Relaxed structures: Pd2TeSe

In Pd2TeSe at 3 GPa, every Pd atom was replaced by Mn, Fe or Zn. Each began in the structure of Pd2TeSe, and the atoms and the lattice relaxed at 3 GPa within its symmetry.

Mn2TeSe (P-6m2), at 3 GPa, spin-polarized, relaxed in PBEsol (VASP):
{"group": "P-6m2", "cell": {"a": 4.264, "c": 18.205}, "sites": [["Mn", "1d", "1/3", "2/3", 0.5], ["Mn", "1e", "2/3", "1/3", 0], ["Mn", "2h", "1/3", "2/3", 0.1428], ["Mn", "2i", "2/3", "1/3", 0.3621], ["Se", "1f", "2/3", "1/3", 0.5], ["Se", "2g", 0, 0, 0.3411], ["Te", "1c", "1/3", "2/3", 0], ["Te", "2g", 0, 0, 0.1815]]}

Fe2TeSe (P-6m2), at 3 GPa, spin-polarized, relaxed in PBEsol (VASP):
{"group": "P-6m2", "cell": {"a": 3.962, "c": 17.703}, "sites": [["Fe", "1d", "1/3", "2/3", 0.5], ["Fe", "1e", "2/3", "1/3", 0], ["Fe", "2h", "1/3", "2/3", 0.1327], ["Fe", "2i", "2/3", "1/3", 0.3684], ["Se", "1f", "2/3", "1/3", 0.5], ["Se", "2g", 0, 0, 0.3378], ["Te", "1c", "1/3", "2/3", 0], ["Te", "2g", 0, 0, 0.1769]]}

Zn2TeSe (P-6m2), at 3 GPa, relaxed in PBEsol (VASP):
{"group": "P-6m2", "cell": {"a": 4.147, "c": 20.692}, "sites": [["Se", "1f", "2/3", "1/3", 0.5], ["Se", "2g", 0, 0, 0.3508], ["Te", "1c", "1/3", "2/3", 0], ["Te", "2g", 0, 0, 0.1756], ["Zn", "1d", "1/3", "2/3", 0.5], ["Zn", "1e", "2/3", "1/3", 0], ["Zn", "2h", "1/3", "2/3", 0.138], ["Zn", "2i", "2/3", "1/3", 0.3683]]}
